Relaxed structures: Fe4Co3Ni

Shear strain was applied to Fe4Co3Ni between [100] and [001]. The strain is the decrease of the right angle between them, in hundredths of a radian. Only the atoms relaxed in the strained cells.

Fe4Co3Ni (P4/mmm), +1.12% shear strain between [100] and [001], spin-polarized, relaxed in PBEsol (Quantum ESPRESSO):
{"group": "P2/m", "cell": {"a": 2.815, "b": 2.815, "c": 11.107, "beta": 90.64}, "sites": [["Co", "1e", 0.5, 0.5, 0], ["Co", "2n", 0.4994, 0.5, 0.7488], ["Fe", "2m", 0.0002, 0, 0.1254], ["Fe", "2m", 0.0003, 0, 0.3744], ["Ni", "1h", 0.5, 0.5, 0.5]]}

Fe4Co3Ni (P4/mmm), +2.25% shear strain between [100] and [001], spin-polarized, relaxed in PBEsol (Quantum ESPRESSO):
{"group": "P2/m", "cell": {"a": 2.815, "b": 2.815, "c": 11.107, "beta": 91.29}, "sites": [["Co", "1e", 0.5, 0.5, 0], ["Co", "2n", 0.4985, 0.5, 0.7489], ["Fe", "2m", 0.0006, 0, 0.1253], ["Fe", "2m", 0.0007, 0, 0.3744], ["Ni", "1h", 0.5, 0.5, 0.5]]}

Fe4Co3Ni (P4/mmm), +3.38% shear strain between [100] and [001], spin-polarized, relaxed in PBEsol (Quantum ESPRESSO):
{"group": "P2/m", "cell": {"a": 2.815, "b": 2.815, "c": 11.108, "beta": 91.94}, "sites": [["Co", "1e", 0.5, 0.5, 0], ["Co", "2n", 0.498, 0.5, 0.7489], ["Fe", "2m", 0.0008, 0, 0.1253], ["Fe", "2m", 0.0009, 0, 0.3744], ["Ni", "1h", 0.5, 0.5, 0.5]]}
